Relaxed structures: Ba2TiVS6

Biaxial strain was applied to Ba2TiVS6 in the (0001) plane. Positive strain is tensile. The atoms and the rest of the lattice relaxed, so that the only stress is the imposed one.

Ba2TiVS6 (P-3m1), -2% biaxial strain in the (0001) plane, spin-polarized, relaxed in PBE (VASP):
{"group": "P-3m1", "cell": {"a": 6.651, "c": 5.703}, "sites": [["Ba", "2d", "1/3", "2/3", 0.7549], ["S", "6i", 0.1675, 0.3351, 0.2433], ["Ti", "1b", 0, 0, 0.5], ["V", "1a", 0, 0, 0]]}

Ba2TiVS6 (P-3m1), -1% biaxial strain in the (0001) plane, spin-polarized, relaxed in PBE (VASP):
{"group": "P-3m1", "cell": {"a": 6.719, "c": 5.681}, "sites": [["Ba", "2d", "1/3", "2/3", 0.7553], ["S", "6i", 0.1665, 0.333, 0.2433], ["Ti", "1b", 0, 0, 0.5], ["V", "1a", 0, 0, 0]]}

Ba2TiVS6 (P-3m1), +1% biaxial strain in the (0001) plane, spin-polarized, relaxed in PBE (VASP):
{"group": "P-3m1", "cell": {"a": 6.855, "c": 5.642}, "sites": [["Ba", "2d", "1/3", "2/3", 0.7566], ["S", "6i", 0.1644, 0.3288, 0.2432], ["Ti", "1b", 0, 0, 0.5], ["V", "1a", 0, 0, 0]]}

Ba2TiVS6 (P-3m1), +2% biaxial strain in the (0001) plane, spin-polarized, relaxed in PBE (VASP):
{"group": "P-3m1", "cell": {"a": 6.923, "c": 5.624}, "sites": [["Ba", "2d", "1/3", "2/3", 0.7574], ["S", "6i", 0.1634, 0.3267, 0.2432], ["Ti", "1b", 0, 0, 0.5], ["V", "1a", 0, 0, 0]]}

Ba2TiVS6 (P-3m1), +2% biaxial strain in the (0001) plane, other dimensions held, spin-polarized, relaxed in PBE (VASP):
{"group": "P-3m1", "cell": {"a": 6.923, "c": 5.661}, "sites": [["Ba", "2d", "1/3", "2/3", 0.7586], ["S", "6i", 0.1631, 0.3261, 0.2432], ["Ti", "1b", 0, 0, 0.5], ["V", "1a", 0, 0, 0]]}
